Relaxed structures: V3Mo3Al

Films of V3Mo3Al were cut with (001), (010) or (100) faces. Each has the bulk's composition, and bare surfaces. Indices refer to the conventional cell of the ordered crystal (P-1). The in-plane lattice was held at the bulk's, and all atoms relaxed.

V3Mo3Al (P-1), relaxed in PBEsol:
{"group": "P-1", "cell": {"a": 5.291, "b": 6.602, "c": 6.674, "alpha": 118.39, "beta": 97.76, "gamma": 97.19}, "sites": [["Al", "2i", 0.469, 0.7285, 0.5772], ["Mo", "2i", 0.1202, 0.865, 0.2928], ["Mo", "2i", 0.1786, 0.421, 0.1444], ["Mo", "2i", 0.3206, 0.5689, 0.8526], ["V", "2i", 0.035, 0.285, 0.4295], ["V", "2i", 0.2467, 0.992, 0.9895], ["V", "2i", 0.381, 0.1527, 0.7231]]}

The (001) surface of V3Mo3Al (P-1), 11.4 Å film, relaxed in r2SCAN:
28
Lattice="5.3317 0.0035 0 -0.831 6.5866 0 0 0 23.6442" pbc="T T F"
Al 3.032 3.767 6.543
V 0.376 3.721 6.774
Mo 1.351 1.557 7.341
V 4.102 1.462 7.43
Mo 1.42 5.681 8.07
Mo 4.085 5.704 8.08
V 4.892 3.388 8.928
V 2.214 3.344 9.017
Mo 3.13 0.996 9.784
Mo 0.448 1.051 9.788
V 3.081 5.268 10.544
Mo 0.421 5.228 10.635
V 1.358 2.896 11.414
Al 4.03 2.959 11.388
V 2.217 0.517 12.23
Al 4.877 0.458 12.256
Mo 2.324 4.772 13.009
V -0.337 4.732 13.101
Mo 0.445 2.418 13.86
Mo 3.128 2.363 13.856
V 1.361 0.07 14.627
V 4.015 0.029 14.716
Mo 1.325 4.319 15.574
Mo 3.991 4.3 15.564
V 4.805 1.955 16.214
Mo 2.225 1.856 16.303
V 2.368 6.279 16.87
Al -0.287 6.233 17.101

The (001) surface of V3Mo3Al (P-1), 11.4 Å film, relaxed in PBEsol:
28
Lattice="5.2906 0.0012 0 -0.8273 6.5499 0 0 0 23.6442" pbc="T T F"
Al 2.999 3.754 6.564
V 0.367 3.704 6.806
Mo 1.329 1.552 7.37
V 4.055 1.454 7.463
Mo 1.395 5.652 8.094
Mo 4.044 5.676 8.111
V 4.851 3.369 8.949
V 2.192 3.328 9.036
Mo 0.441 1.048 9.801
Mo 3.099 0.991 9.794
V 3.051 5.236 10.545
Mo 0.418 5.198 10.641
V 1.35 2.879 11.415
Al 3.999 2.945 11.39
V 2.196 0.514 12.229
Al 4.838 0.449 12.254
Mo 2.301 4.745 13.003
V -0.332 4.707 13.099
Mo 3.105 2.345 13.843
Mo 0.448 2.402 13.85
V 1.354 0.065 14.608
V 3.986 0.025 14.695
Mo 3.965 4.268 15.533
Mo 1.324 4.29 15.551
V 4.782 1.94 16.182
Mo 2.217 1.84 16.274
V 2.352 6.238 16.839
Al -0.28 6.189 17.081

The (010) surface of V3Mo3Al (P-1), 11.3 Å film, relaxed in r2SCAN:
28
Lattice="6.7154 0.0035 0 -0.7192 5.283 0 0 0 23.5507" pbc="T T F"
Mo 2.677 1.839 6.688
Mo 2.26 4.488 6.67
Al 4.764 3.729 7.294
V 5.056 1.078 7.454
V 0.522 2.985 8.045
Mo 0.836 0.422 8.131
V 2.595 5.245 8.885
V 2.898 2.592 8.951
Mo 5.443 2.071 9.691
V 5.048 4.734 9.796
Al 0.824 4.07 10.482
V 1.193 1.44 10.558
Mo 3.651 0.886 11.341
Mo 3.289 3.534 11.396
Mo 6.183 0.299 12.155
Mo 5.821 2.947 12.21
V 1.564 2.391 12.993
Al 1.214 5.043 13.068
V 3.705 4.383 13.755
Mo 4.029 1.763 13.859
V -0.141 1.238 14.6
V 6.157 3.872 14.666
Mo 1.92 3.408 15.42
V 2.234 0.845 15.505
V 4.416 2.756 16.096
Al 4.708 0.105 16.257
Mo 0.079 1.991 16.863
Mo -0.223 4.625 16.881

The (010) surface of V3Mo3Al (P-1), 11.3 Å film, relaxed in PBEsol:
28
Lattice="6.6743 0.0018 0 -0.716 5.242 0 0 0 23.5507" pbc="T T F"
Mo 2.659 1.806 6.722
Mo 2.244 4.431 6.711
Al 4.748 3.688 7.301
V 5.032 1.057 7.482
V 0.527 2.966 8.072
Mo 0.83 0.421 8.15
V 2.583 5.203 8.911
V 2.887 2.568 8.974
Mo 5.416 2.05 9.701
V 5.011 4.691 9.806
Al 0.816 4.04 10.486
V 1.185 1.43 10.569
Mo 3.629 0.879 11.343
Mo 3.274 3.504 11.395
Mo 6.139 0.298 12.156
Mo 5.784 2.923 12.208
V 1.554 2.37 12.981
Al 1.206 5.002 13.064
V 3.685 4.352 13.745
Mo 3.997 1.752 13.849
V -0.149 1.232 14.577
V 6.114 3.841 14.64
Mo 1.908 3.379 15.4
V 2.211 0.834 15.478
V 4.381 2.745 16.069
Al 4.665 0.114 16.25
Mo 0.08 1.993 16.829
Mo -0.221 4.61 16.84

The (100) surface of V3Mo3Al (P-1), 10.2 Å film, relaxed in r2SCAN:
28
Lattice="6.6388 -0.0017 0 -3.1931 5.9077 0 0 0 22.9087" pbc="T T F"
Al 3.253 4.069 6.618
V -0.899 4.974 7.126
Mo 1.441 5.894 7.329
V 0.524 0.779 7.658
Mo 2.851 1.782 7.974
Mo -1.279 2.779 8.274
V 1.17 3.651 8.592
V 3.617 4.607 9.115
Mo -0.633 5.487 9.518
Mo 5.066 0.525 9.761
V 0.829 1.52 10.143
Mo 3.259 2.412 10.516
V -0.996 3.254 10.836
Al 1.426 4.222 11.239
Al -2.616 5.229 11.669
V 2.999 0.29 12.072
Mo 5.383 1.13 12.393
V 1.174 2.024 12.766
Mo 3.576 3.017 13.148
Mo -0.557 3.964 13.39
V 1.832 4.842 13.794
V -2.36 5.801 14.316
Mo 3.283 0.764 14.635
Mo -0.848 1.762 14.935
V 1.479 2.764 15.251
Mo 4.008 3.556 15.58
V -0.291 4.477 15.783
Al 2.196 5.381 16.291

The (100) surface of V3Mo3Al (P-1), 10.2 Å film, relaxed in PBEsol:
28
Lattice="6.602 0.0001 0 -3.1738 5.8714 0 0 0 22.9087" pbc="T T F"
Al 3.238 4.045 6.639
V -0.882 4.945 7.153
Mo 1.439 5.867 7.368
V 0.522 0.778 7.694
Mo 2.834 1.774 8.005
Mo -1.267 2.761 8.291
V 1.166 3.626 8.618
V 3.598 4.577 9.127
Mo -0.626 5.451 9.531
Mo 5.041 0.524 9.78
V 0.828 1.516 10.155
Mo 3.245 2.396 10.522
V -0.985 3.233 10.848
Al 1.419 4.194 11.247
Al -2.599 5.2 11.662
V 2.978 0.29 12.06
Mo 5.35 1.127 12.387
V 1.165 2.007 12.754
Mo 3.554 2.999 13.129
Mo -0.555 3.943 13.377
V 1.823 4.817 13.782
V -2.346 5.768 14.291
Mo 3.26 0.761 14.618
Mo -0.84 1.749 14.903
V 1.471 2.745 15.215
Mo 3.982 3.527 15.541
V -0.299 4.45 15.756
Al 2.184 5.349 16.27
